Relaxed structures: NbPt3

The outermost plane of Pt on both faces of a (100) film of NbPt3 was replaced by Ni, Pd or Au. The film has 16 atoms in its cell. They relaxed, at the in-plane lattice that an earlier step gave it.

A (100) film of NbPt3, about 9 Å thick, relaxed in PBEsol:
16
Lattice="5.541 0 0 0 4.8715 0 0 0 19.8342" pbc="T T F"
Pt 1.425 1.622 6.527
Pt 4.116 1.622 6.527
Pt 2.77 4.115 6.477
Nb 0 4.137 6.646
Nb 2.77 0.785 8.716
Pt 0 0.766 8.815
Pt 1.379 3.251 8.79
Pt 4.162 3.251 8.79
Pt 1.392 1.62 11.044
Pt 4.149 1.62 11.044
Pt 2.77 4.106 11.02
Nb 0 4.087 11.119
Nb 2.77 0.734 13.188
Pt 1.345 3.249 13.308
Pt 4.196 3.249 13.308
Pt 0 0.756 13.357

A (100) film of NbPt3, about 9 Å thick, with Ni for the outermost Pt, relaxed in PBEsol:
16
Lattice="5.541 0 0 0 4.8715 0 0 0 19.88" pbc="T T F"
Ni 2.77 4.228 6.746
Nb 0 4.259 6.738
Ni 1.468 1.51 6.761
Ni 4.073 1.51 6.761
Pt 1.401 3.236 8.742
Pt 4.14 3.236 8.742
Pt 0 0.824 8.847
Nb 2.77 0.782 8.771
Pt 2.77 4.047 11.033
Pt 1.369 1.636 11.138
Pt 4.172 1.636 11.138
Nb 0 4.089 11.109
Ni 0 0.643 13.134
Nb 2.77 0.613 13.142
Ni 1.302 3.362 13.119
Ni 4.239 3.362 13.119

A (100) film of NbPt3, about 9 Å thick, with Pd for the outermost Pt, relaxed in PBEsol:
16
Lattice="5.541 0 0 0 4.8715 0 0 0 19.88" pbc="T T F"
Pd 2.77 4.096 6.513
Pd 1.41 1.614 6.554
Pd 4.131 1.614 6.554
Nb 0 4.139 6.712
Nb 2.77 0.784 8.749
Pt 0 0.762 8.832
Pt 1.388 3.243 8.799
Pt 4.153 3.243 8.799
Pt 2.77 4.11 11.048
Pt 1.383 1.629 11.081
Pt 4.158 1.629 11.081
Nb 0 4.088 11.131
Nb 2.77 0.732 13.168
Pd 1.361 3.258 13.326
Pd 4.18 3.258 13.326
Pd 0 0.776 13.367

A (100) film of NbPt3, about 9 Å thick, with Au for the outermost Pt, relaxed in PBEsol:
16
Lattice="5.541 0 0 0 4.8715 0 0 0 19.88" pbc="T T F"
Au 1.372 1.647 6.299
Au 4.169 1.647 6.299
Au 2.77 4.094 6.402
Nb 0 4.102 6.619
Pt 0 0.732 8.793
Pt 1.379 3.207 8.782
Pt 4.162 3.207 8.782
Nb 2.77 0.762 8.862
Nb 0 4.11 11.018
Pt 1.392 1.665 11.098
Pt 4.149 1.665 11.098
Pt 2.77 4.14 11.087
Nb 2.77 0.77 13.261
Au 0 0.777 13.478
Au 1.399 3.225 13.581
Au 4.142 3.225 13.581
